Relaxed structures: TaRu2Rh

One point defect at a time was put into TaRu2Rh: Rh-on-Ru antisite; Ta-on-Ru antisite; Ru-on-Rh antisite. The perfect cell has 32 atoms. Its lattice was held, and the atoms relaxed.

TaRu2Rh (P4/mmm), relaxed in r2SCAN:
{"group": "P4/mmm", "cell": {"a": 3.853, "c": 3.899}, "sites": [["Rh", "1c", 0.5, 0.5, 0], ["Ru", "2e", 0, 0.5, 0.5], ["Ta", "1a", 0, 0, 0]]}

TaRu2Rh (P4/mmm), relaxed in r2SCAN+SOC:
{"group": "P4/mmm", "cell": {"a": 3.854, "c": 3.898}, "sites": [["Rh", "1c", 0.5, 0.5, 0], ["Ru", "2e", 0, 0.5, 0.5], ["Ta", "1a", 0, 0, 0]]}

A neutral Rh-on-Ru antisite in TaRu2Rh (P4/mmm), 32-atom cell, relaxed in r2SCAN:
{"group": "Fmmm", "cell": {"a": 7.797, "b": 15.414, "c": 15.414}, "sites": [["Rh", "4b", 0, 0, 0.5], ["Rh", "16k", 0.25, 0.1249, 0.25], ["Rh", "16o", 0.2491, 0.125, 0.5], ["Ru", "4a", 0, 0, 0], ["Ru", "8c", 0, 0.25, 0.25], ["Ru", "8h", 0, 0.2492, 0], ["Ru", "8i", 0, 0, 0.2503], ["Ru", "16m", 0, 0.1248, 0.125], ["Ru", "16m", 0, 0.1259, 0.3747], ["Ta", "16j", 0.25, 0.25, 0.125], ["Ta", "16n", 0.2489, 0, 0.1255]]}

A neutral Rh-on-Ru antisite in TaRu2Rh (P4/mmm), 32-atom cell, relaxed in PBEsol:
{"group": "Fmmm", "cell": {"a": 7.754, "b": 15.351, "c": 15.351}, "sites": [["Rh", "4b", 0, 0, 0.5], ["Rh", "16k", 0.25, 0.1249, 0.25], ["Rh", "16o", 0.2492, 0.1251, 0.5], ["Ru", "4a", 0, 0, 0], ["Ru", "8c", 0, 0.25, 0.25], ["Ru", "8h", 0, 0.2493, 0], ["Ru", "8i", 0, 0, 0.2503], ["Ru", "16m", 0, 0.1248, 0.125], ["Ru", "16m", 0, 0.1258, 0.3748], ["Ta", "16j", 0.25, 0.25, 0.125], ["Ta", "16n", 0.2491, 0, 0.1254]]}

A neutral Ta-on-Ru antisite in TaRu2Rh (P4/mmm), 32-atom cell, relaxed in r2SCAN:
{"group": "Fmmm", "cell": {"a": 7.797, "b": 15.414, "c": 15.414}, "sites": [["Rh", "16k", 0.25, 0.1265, 0.25], ["Rh", "16o", 0.2483, 0.1234, 0], ["Ru", "4a", 0, 0, 0], ["Ru", "8c", 0, 0.25, 0.25], ["Ru", "8h", 0, 0.2469, 0.5], ["Ru", "8i", 0, 0, 0.2528], ["Ru", "16m", 0, 0.1238, 0.3737], ["Ru", "16m", 0, 0.1273, 0.1245], ["Ta", "4b", 0, 0, 0.5], ["Ta", "16j", 0.25, 0.25, 0.1238], ["Ta", "16n", 0.2306, 0, 0.1313]]}

A neutral Ta-on-Ru antisite in TaRu2Rh (P4/mmm), 32-atom cell, relaxed in PBEsol:
{"group": "Fmmm", "cell": {"a": 7.754, "b": 15.351, "c": 15.351}, "sites": [["Rh", "16k", 0.25, 0.1263, 0.25], ["Rh", "16o", 0.2482, 0.1238, 0], ["Ru", "4a", 0, 0, 0], ["Ru", "8c", 0, 0.25, 0.25], ["Ru", "8h", 0, 0.247, 0.5], ["Ru", "8i", 0, 0, 0.2521], ["Ru", "16m", 0, 0.124, 0.3738], ["Ru", "16m", 0, 0.127, 0.1245], ["Ta", "4b", 0, 0, 0.5], ["Ta", "16j", 0.25, 0.25, 0.124], ["Ta", "16n", 0.2324, 0, 0.1307]]}

A neutral Ru-on-Rh antisite in TaRu2Rh (P4/mmm), 32-atom cell, relaxed in r2SCAN:
{"group": "I4/mmm", "cell": {"a": 10.899, "c": 7.797}, "sites": [["Rh", "2b", 0, 0, 0.5], ["Rh", "4c", 0, 0.5, 0], ["Rh", "8h", 0.2498, 0.2498, 0], ["Ru", "2a", 0, 0, 0], ["Ru", "16k", 0.1249, 0.3751, 0.25], ["Ru", "16m", 0.1252, 0.1252, 0.2496], ["Ta", "8i", 0, 0.2495, 0], ["Ta", "8j", 0, 0.2502, 0.5]]}

A neutral Ru-on-Rh antisite in TaRu2Rh (P4/mmm), 32-atom cell, relaxed in PBEsol:
{"group": "I4/mmm", "cell": {"a": 10.855, "c": 7.754}, "sites": [["Rh", "2b", 0, 0, 0.5], ["Rh", "4c", 0, 0.5, 0], ["Rh", "8h", 0.2499, 0.2499, 0], ["Ru", "2a", 0, 0, 0], ["Ru", "16k", 0.1249, 0.3751, 0.25], ["Ru", "16m", 0.1251, 0.1251, 0.2495], ["Ta", "8i", 0, 0.2496, 0], ["Ta", "8j", 0, 0.2502, 0.5]]}

A neutral Ru-on-Rh antisite in TaRu2Rh (P4/mmm), 32-atom cell, relaxed in r2SCAN+SOC:
{"group": "I4/mmm", "cell": {"a": 10.899, "c": 7.795}, "sites": [["Rh", "2b", 0, 0, 0.5], ["Rh", "4c", 0, 0.5, 0], ["Rh", "8h", 0.2499, 0.2499, 0], ["Ru", "2a", 0, 0, 0], ["Ru", "16k", 0.1249, 0.3751, 0.25], ["Ru", "16m", 0.1252, 0.1252, 0.2495], ["Ta", "8i", 0, 0.2495, 0], ["Ta", "8j", 0, 0.2502, 0.5]]}
